Relaxed structures: InGaSe2

In a sheet of InGaSe2, every Se atom was replaced by S or Te. Each began in the structure of InGaSe2, and the atoms and the in-plane lattice relaxed within its symmetry.

A sheet of InGaS2, relaxed in PBE (VASP):
12
Lattice="6.521 0 0 -3.2605 5.6473 0 0 0 17.8824" pbc="T T F"
S 2.09 0 6.471
S -1.042 1.808 6.471
S 2.219 3.839 6.471
Ga 0.002 0 7.509
In 3.263 1.882 7.719
In 0.002 3.765 7.719
In 0.002 0 10.173
Ga 3.263 1.882 10.373
Ga 0.002 3.765 10.373
S 2.273 0 11.407
S -1.133 1.967 11.407
S 2.127 3.681 11.407

A sheet of InGaTe2, relaxed in PBE (VASP):
12
Lattice="7.367 0 0 -3.6835 6.38 0 0 0 18.5123" pbc="T T F"
Te 2.372 0 6.598
Te -1.183 2.052 6.598
Te 2.501 4.328 6.598
Ga 0.002 0 7.867
In 3.686 2.127 8.019
In 0.002 4.253 8.019
In 0.002 0 10.52
Ga 3.686 2.127 10.668
Ga 0.002 4.253 10.668
Te 2.55 0 11.918
Te -1.272 2.207 11.918
Te 2.412 4.173 11.918

A sheet of InGaS2, held on the lattice of InGaSe2, relaxed in PBE (VASP):
12
Lattice="6.8312 0 0 -3.4156 5.916 0 0 0 18.1155" pbc="T T F"
S 2.162 0 6.686
S -1.078 1.87 6.686
S 2.338 4.046 6.686
Ga 0.002 0 7.672
In 3.418 1.972 7.812
In 0.002 3.944 7.812
In 0.002 0 10.344
Ga 3.418 1.972 10.472
Ga 0.002 3.944 10.472
S 2.409 0 11.439
S -1.201 2.084 11.439
S 2.214 3.832 11.439
